Relaxed structures: Zr2ZnIn

In Zr2ZnIn, every Zn atom was replaced by Mg or Ag. Each began in the structure of Zr2ZnIn, and the atoms and the lattice relaxed within its symmetry.

Zr2ZnIn (Cmmm), relaxed in PBEsol (our DFT code):
{"group": "Cmmm", "cell": {"a": 6.054, "b": 8.317, "c": 3.119}, "sites": [["In", "2d", 0, 0, 0.5], ["Zn", "2c", 0, 0.5, 0.5], ["Zr", "4e", 0.25, 0.25, 0]]}

Zr2ZnIn (Cmmm), relaxed in LDA (VASP):
{"group": "Cmmm", "cell": {"a": 5.977, "b": 8.248, "c": 3.102}, "sites": [["In", "2d", 0, 0, 0.5], ["Zn", "2c", 0, 0.5, 0.5], ["Zr", "4e", 0.25, 0.25, 0]]}

Zr2ZnIn (Cmmm), relaxed in revTPSS (VASP):
{"group": "Cmmm", "cell": {"a": 6.091, "b": 8.268, "c": 3.115}, "sites": [["In", "2d", 0, 0, 0.5], ["Zn", "2c", 0, 0.5, 0.5], ["Zr", "4e", 0.25, 0.25, 0]]}

Zr2ZnIn (Cmmm), relaxed in MS0 (VASP):
{"group": "Cmmm", "cell": {"a": 6.155, "b": 8.359, "c": 3.12}, "sites": [["In", "2d", 0, 0, 0.5], ["Zn", "2c", 0, 0.5, 0.5], ["Zr", "4e", 0.25, 0.25, 0]]}

Zr2MgIn (Cmmm), relaxed in PBEsol (our DFT code):
{"group": "Cmmm", "cell": {"a": 6.12, "b": 8.893, "c": 3.123}, "sites": [["In", "2d", 0, 0, 0.5], ["Mg", "2c", 0, 0.5, 0.5], ["Zr", "4e", 0.25, 0.25, 0]]}

Zr2MgIn (Cmmm), relaxed in LDA (VASP):
{"group": "Cmmm", "cell": {"a": 6.039, "b": 8.819, "c": 3.103}, "sites": [["In", "2d", 0, 0, 0.5], ["Mg", "2c", 0, 0.5, 0.5], ["Zr", "4e", 0.25, 0.25, 0]]}

Zr2MgIn (Cmmm), relaxed in revTPSS (VASP):
{"group": "Cmmm", "cell": {"a": 6.178, "b": 8.872, "c": 3.134}, "sites": [["In", "2d", 0, 0, 0.5], ["Mg", "2c", 0, 0.5, 0.5], ["Zr", "4e", 0.25, 0.25, 0]]}

Zr2MgIn (Cmmm), relaxed in MS0 (VASP):
{"group": "Cmmm", "cell": {"a": 6.224, "b": 8.921, "c": 3.141}, "sites": [["In", "2d", 0, 0, 0.5], ["Mg", "2c", 0, 0.5, 0.5], ["Zr", "4e", 0.25, 0.25, 0]]}

Zr2AgIn (Cmmm), relaxed in PBEsol (our DFT code):
{"group": "Cmmm", "cell": {"a": 5.903, "b": 8.574, "c": 3.19}, "sites": [["Ag", "2c", 0, 0.5, 0.5], ["In", "2d", 0, 0, 0.5], ["Zr", "4e", 0.25, 0.25, 0]]}

Zr2AgIn (Cmmm), relaxed in LDA (VASP):
{"group": "Cmmm", "cell": {"a": 5.844, "b": 8.501, "c": 3.166}, "sites": [["Ag", "2c", 0, 0.5, 0.5], ["In", "2d", 0, 0, 0.5], ["Zr", "4e", 0.25, 0.25, 0]]}

Zr2AgIn (Cmmm), relaxed in revTPSS (VASP):
{"group": "Cmmm", "cell": {"a": 5.952, "b": 8.578, "c": 3.191}, "sites": [["Ag", "2c", 0, 0.5, 0.5], ["In", "2d", 0, 0, 0.5], ["Zr", "4e", 0.25, 0.25, 0]]}

Zr2AgIn (Cmmm), relaxed in MS0 (VASP):
{"group": "Cmmm", "cell": {"a": 5.953, "b": 8.555, "c": 3.246}, "sites": [["Ag", "2c", 0, 0.5, 0.5], ["In", "2d", 0, 0, 0.5], ["Zr", "4e", 0.25, 0.25, 0]]}

Zr2AgIn (Cmmm), held on the lattice of Zr2ZnIn, relaxed in r2SCAN (our DFT code):
{"group": "Cmmm", "cell": {"a": 6.153, "b": 8.385, "c": 3.142}, "sites": [["Ag", "2c", 0, 0.5, 0.5], ["In", "2d", 0, 0, 0.5], ["Zr", "4e", 0.25, 0.25, 0]]}

Zr2AgIn (Cmmm), held on the lattice of Zr2ZnIn, relaxed in PBEsol (our DFT code):
{"group": "Cmmm", "cell": {"a": 6.054, "b": 8.317, "c": 3.119}, "sites": [["Ag", "2c", 0, 0.5, 0.5], ["In", "2d", 0, 0, 0.5], ["Zr", "4e", 0.25, 0.25, 0]]}

Zr2AgIn (Cmmm), held on the lattice of Zr2ZnIn, relaxed in LDA (VASP):
{"group": "Cmmm", "cell": {"a": 5.979, "b": 8.247, "c": 3.102}, "sites": [["Ag", "2c", 0, 0.5, 0.5], ["In", "2d", 0, 0, 0.5], ["Zr", "4e", 0.25, 0.25, 0]]}

Zr2AgIn (Cmmm), held on the lattice of Zr2ZnIn, relaxed in revTPSS (VASP):
{"group": "Cmmm", "cell": {"a": 6.091, "b": 8.268, "c": 3.115}, "sites": [["Ag", "2c", 0, 0.5, 0.5], ["In", "2d", 0, 0, 0.5], ["Zr", "4e", 0.25, 0.25, 0]]}

Zr2AgIn (Cmmm), held on the lattice of Zr2ZnIn, relaxed in MS0 (VASP):
{"group": "Cmmm", "cell": {"a": 6.155, "b": 8.358, "c": 3.12}, "sites": [["Ag", "2c", 0, 0.5, 0.5], ["In", "2d", 0, 0, 0.5], ["Zr", "4e", 0.25, 0.25, 0]]}
